Relaxed structures: MnGa

Films of MnGa with (110) faces were cut to different thicknesses. Each has the bulk's composition, and bare surfaces. Indices refer to the conventional cell of the ordered crystal (P4/mmm). On the cubic axes of the simpler crystal in which Mn and Ga aren't told apart, (110) is of the type {100}. The in-plane lattice was held at the bulk's, and all atoms relaxed.

MnGa (P4/mmm), spin-polarized, relaxed in LDA (Quantum ESPRESSO):
{"group": "P4/mmm", "cell": {"a": 2.648, "c": 3.49}, "sites": [["Ga", "1a", 0, 0, 0], ["Mn", "1d", 0.5, 0.5, 0.5]]}

The (110) surface of MnGa (P4/mmm), 5.6 Å film, spin-polarized, relaxed in LDA (Quantum ESPRESSO):
6
Lattice="3.4902 0 0 0 3.7455 0 0 0 16.7525" pbc="T T F"
Ga 0 1.873 6.387
Mn 1.745 0 6.601
Ga 0 0 8.376
Mn 1.745 1.873 8.376
Mn 1.745 0 10.152
Ga 0 1.873 10.366

The (110) surface of MnGa (P4/mmm), 7.5 Å film, spin-polarized, relaxed in LDA (Quantum ESPRESSO):
8
Lattice="3.4902 0 0 0 3.7455 0 0 0 18.6288" pbc="T T F"
Ga 0 1.873 6.384
Mn 1.745 0 6.589
Ga 0 0 8.366
Mn 1.745 1.873 8.394
Mn 1.745 0 10.235
Ga 0 1.873 10.263
Mn 1.745 1.873 12.04
Ga 0 0 12.245

The (110) surface of MnGa (P4/mmm), 9.4 Å film, spin-polarized, relaxed in LDA (Quantum ESPRESSO):
10
Lattice="3.4902 0 0 0 3.7455 0 0 0 20.5051" pbc="T T F"
Ga 0 1.873 6.377
Mn 1.745 0 6.585
Ga 0 0 8.362
Mn 1.745 1.873 8.394
Mn 1.745 0 10.253
Ga 0 1.873 10.253
Ga 0 0 12.144
Mn 1.745 1.873 12.111
Mn 1.745 0 13.92
Ga 0 1.873 14.128

The (110) surface of MnGa (P4/mmm), 11.3 Å film, spin-polarized, relaxed in LDA (Quantum ESPRESSO):
12
Lattice="3.4902 0 0 0 3.7455 0 0 0 22.3814" pbc="T T F"
Ga 0 1.873 6.377
Mn 1.745 0 6.588
Ga 0 0 8.363
Mn 1.745 1.873 8.392
Ga 0 1.873 10.248
Mn 1.745 0 10.258
Ga 0 0 12.133
Mn 1.745 1.873 12.123
Mn 1.745 0 13.989
Ga 0 1.873 14.018
Mn 1.745 1.873 15.794
Ga 0 0 16.004
